Relaxed structures: Au2SnSb

A uniaxial stress strained Au2SnSb along [110]. Positive strain is tensile. Indices refer to the conventional cell of the ordered crystal (P4/mmm). The atoms and the rest of the lattice relaxed, so that the only stress is the imposed one.

Au2SnSb (P4/mmm), relaxed in MS-PBEl (VASP):
{"group": "P4/mmm", "cell": {"a": 4.003, "c": 5.665}, "sites": [["Au", "1b", 0, 0, 0.5], ["Au", "1c", 0.5, 0.5, 0], ["Sb", "1d", 0.5, 0.5, 0.5], ["Sn", "1a", 0, 0, 0]]}

Au2SnSb (P4/mmm), relaxed in revTPSS (VASP):
{"group": "P4/mmm", "cell": {"a": 3.997, "c": 5.657}, "sites": [["Au", "1b", 0, 0, 0.5], ["Au", "1c", 0.5, 0.5, 0], ["Sb", "1d", 0.5, 0.5, 0.5], ["Sn", "1a", 0, 0, 0]]}

Au2SnSb (P4/mmm), -1.6% uniaxial strain along [110], relaxed in r2SCAN (VASP):
{"group": "Cmmm", "cell": {"a": 5.605, "b": 5.706, "c": 5.725}, "sites": [["Au", "2b", 0, 0.5, 0], ["Au", "2d", 0, 0, 0.5], ["Sb", "2c", 0, 0.5, 0.5], ["Sn", "2a", 0, 0, 0]]}

Au2SnSb (P4/mmm), -1.6% uniaxial strain along [110], relaxed in PBEsol (VASP):
{"group": "Cmmm", "cell": {"a": 5.558, "b": 5.657, "c": 5.681}, "sites": [["Au", "2b", 0, 0.5, 0], ["Au", "2d", 0, 0, 0.5], ["Sb", "2c", 0, 0.5, 0.5], ["Sn", "2a", 0, 0, 0]]}

Au2SnSb (P4/mmm), -1.6% uniaxial strain along [110], relaxed in MS-PBEl (VASP):
{"group": "Cmmm", "cell": {"a": 5.57, "b": 5.671, "c": 5.688}, "sites": [["Au", "2b", 0, 0.5, 0], ["Au", "2d", 0, 0, 0.5], ["Sb", "2c", 0, 0.5, 0.5], ["Sn", "2a", 0, 0, 0]]}

Au2SnSb (P4/mmm), -1.6% uniaxial strain along [110], relaxed in revTPSS (VASP):
{"group": "Cmmm", "cell": {"a": 5.561, "b": 5.656, "c": 5.687}, "sites": [["Au", "2b", 0, 0.5, 0], ["Au", "2d", 0, 0, 0.5], ["Sb", "2c", 0, 0.5, 0.5], ["Sn", "2a", 0, 0, 0]]}

Au2SnSb (P4/mmm), -0.8% uniaxial strain along [110], relaxed in r2SCAN (VASP):
{"group": "Cmmm", "cell": {"a": 5.65, "b": 5.702, "c": 5.712}, "sites": [["Au", "2b", 0, 0.5, 0], ["Au", "2d", 0, 0, 0.5], ["Sb", "2c", 0, 0.5, 0.5], ["Sn", "2a", 0, 0, 0]]}

Au2SnSb (P4/mmm), -0.8% uniaxial strain along [110], relaxed in PBEsol (VASP):
{"group": "Cmmm", "cell": {"a": 5.603, "b": 5.654, "c": 5.668}, "sites": [["Au", "2b", 0, 0.5, 0], ["Au", "2d", 0, 0, 0.5], ["Sb", "2c", 0, 0.5, 0.5], ["Sn", "2a", 0, 0, 0]]}

Au2SnSb (P4/mmm), -0.8% uniaxial strain along [110], relaxed in MS-PBEl (VASP):
{"group": "Cmmm", "cell": {"a": 5.616, "b": 5.667, "c": 5.675}, "sites": [["Au", "2b", 0, 0.5, 0], ["Au", "2d", 0, 0, 0.5], ["Sb", "2c", 0, 0.5, 0.5], ["Sn", "2a", 0, 0, 0]]}

Au2SnSb (P4/mmm), -0.8% uniaxial strain along [110], relaxed in revTPSS (VASP):
{"group": "Cmmm", "cell": {"a": 5.607, "b": 5.655, "c": 5.671}, "sites": [["Au", "2b", 0, 0.5, 0], ["Au", "2d", 0, 0, 0.5], ["Sb", "2c", 0, 0.5, 0.5], ["Sn", "2a", 0, 0, 0]]}

Au2SnSb (P4/mmm), +0.8% uniaxial strain along [110], relaxed in r2SCAN (VASP):
{"group": "Cmmm", "cell": {"a": 5.692, "b": 5.741, "c": 5.689}, "sites": [["Au", "2b", 0, 0.5, 0], ["Au", "2d", 0, 0, 0.5], ["Sb", "2c", 0, 0.5, 0.5], ["Sn", "2a", 0, 0, 0]]}

Au2SnSb (P4/mmm), +0.8% uniaxial strain along [110], relaxed in PBEsol (VASP):
{"group": "Cmmm", "cell": {"a": 5.643, "b": 5.694, "c": 5.646}, "sites": [["Au", "2b", 0, 0.5, 0], ["Au", "2d", 0, 0, 0.5], ["Sb", "2c", 0, 0.5, 0.5], ["Sn", "2a", 0, 0, 0]]}

Au2SnSb (P4/mmm), +0.8% uniaxial strain along [110], relaxed in MS-PBEl (VASP):
{"group": "Cmmm", "cell": {"a": 5.656, "b": 5.706, "c": 5.653}, "sites": [["Au", "2b", 0, 0.5, 0], ["Au", "2d", 0, 0, 0.5], ["Sb", "2c", 0, 0.5, 0.5], ["Sn", "2a", 0, 0, 0]]}

Au2SnSb (P4/mmm), +0.8% uniaxial strain along [110], relaxed in revTPSS (VASP):
{"group": "Cmmm", "cell": {"a": 5.648, "b": 5.697, "c": 5.647}, "sites": [["Au", "2b", 0, 0.5, 0], ["Au", "2d", 0, 0, 0.5], ["Sb", "2c", 0, 0.5, 0.5], ["Sn", "2a", 0, 0, 0]]}

Au2SnSb (P4/mmm), +1.6% uniaxial strain along [110], relaxed in r2SCAN (VASP):
{"group": "Cmmm", "cell": {"a": 5.689, "b": 5.787, "c": 5.675}, "sites": [["Au", "2b", 0, 0.5, 0], ["Au", "2d", 0, 0, 0.5], ["Sb", "2c", 0, 0.5, 0.5], ["Sn", "2a", 0, 0, 0]]}

Au2SnSb (P4/mmm), +1.6% uniaxial strain along [110], relaxed in PBEsol (VASP):
{"group": "Cmmm", "cell": {"a": 5.639, "b": 5.739, "c": 5.635}, "sites": [["Au", "2b", 0, 0.5, 0], ["Au", "2d", 0, 0, 0.5], ["Sb", "2c", 0, 0.5, 0.5], ["Sn", "2a", 0, 0, 0]]}

Au2SnSb (P4/mmm), +1.6% uniaxial strain along [110], relaxed in MS-PBEl (VASP):
{"group": "Cmmm", "cell": {"a": 5.653, "b": 5.752, "c": 5.64}, "sites": [["Au", "2b", 0, 0.5, 0], ["Au", "2d", 0, 0, 0.5], ["Sb", "2c", 0, 0.5, 0.5], ["Sn", "2a", 0, 0, 0]]}

Au2SnSb (P4/mmm), +1.6% uniaxial strain along [110], relaxed in revTPSS (VASP):
{"group": "Cmmm", "cell": {"a": 5.645, "b": 5.742, "c": 5.637}, "sites": [["Au", "2b", 0, 0.5, 0], ["Au", "2d", 0, 0, 0.5], ["Sb", "2c", 0, 0.5, 0.5], ["Sn", "2a", 0, 0, 0]]}

Au2SnSb (P4/mmm), +1.6% uniaxial strain along [110], other dimensions held, relaxed in r2SCAN (VASP):
{"group": "Cmmm", "cell": {"a": 5.696, "b": 5.787, "c": 5.701}, "sites": [["Au", "2b", 0, 0.5, 0], ["Au", "2d", 0, 0, 0.5], ["Sb", "2c", 0, 0.5, 0.5], ["Sn", "2a", 0, 0, 0]]}

Au2SnSb (P4/mmm), +1.6% uniaxial strain along [110], other dimensions held, relaxed in PBEsol (VASP):
{"group": "Cmmm", "cell": {"a": 5.648, "b": 5.739, "c": 5.657}, "sites": [["Au", "2b", 0, 0.5, 0], ["Au", "2d", 0, 0, 0.5], ["Sb", "2c", 0, 0.5, 0.5], ["Sn", "2a", 0, 0, 0]]}

Au2SnSb (P4/mmm), +1.6% uniaxial strain along [110], other dimensions held, relaxed in MS-PBEl (VASP):
{"group": "Cmmm", "cell": {"a": 5.661, "b": 5.752, "c": 5.665}, "sites": [["Au", "2b", 0, 0.5, 0], ["Au", "2d", 0, 0, 0.5], ["Sb", "2c", 0, 0.5, 0.5], ["Sn", "2a", 0, 0, 0]]}

Au2SnSb (P4/mmm), +1.6% uniaxial strain along [110], other dimensions held, relaxed in revTPSS (VASP):
{"group": "Cmmm", "cell": {"a": 5.652, "b": 5.742, "c": 5.657}, "sites": [["Au", "2b", 0, 0.5, 0], ["Au", "2d", 0, 0, 0.5], ["Sb", "2c", 0, 0.5, 0.5], ["Sn", "2a", 0, 0, 0]]}
